Relaxed structures: GaS

Biaxial strain was applied to a sheet of GaS in its plane. Positive strain is tensile. Only the atoms relaxed in the strained cells.

A sheet of GaS, -1.2% biaxial strain in its plane, relaxed in PBE (Quantum ESPRESSO):
4
Lattice="3.5931 0 0 -1.7965 3.1117 0 0 0 17.6405" pbc="T T F"
S 1.797 1.037 6.484
Ga 0 0 7.586
Ga 0 0 10.055
S 0 2.074 11.156

A sheet of GaS, +1.2% biaxial strain in its plane, relaxed in PBE (Quantum ESPRESSO):
4
Lattice="3.6804 0 0 -1.8402 3.1873 0 0 0 17.6405" pbc="T T F"
S 1.84 1.062 6.526
Ga 0 0 7.587
Ga 0 0 10.054
S 0 2.125 11.114

A sheet of GaS, +2.4% biaxial strain in its plane, relaxed in PBE (Quantum ESPRESSO):
4
Lattice="3.724 0 0 -1.862 3.2251 0 0 0 17.6405" pbc="T T F"
S 1.862 1.075 6.547
Ga 0 0 7.586
Ga 0 0 10.054
S 0 2.15 11.093
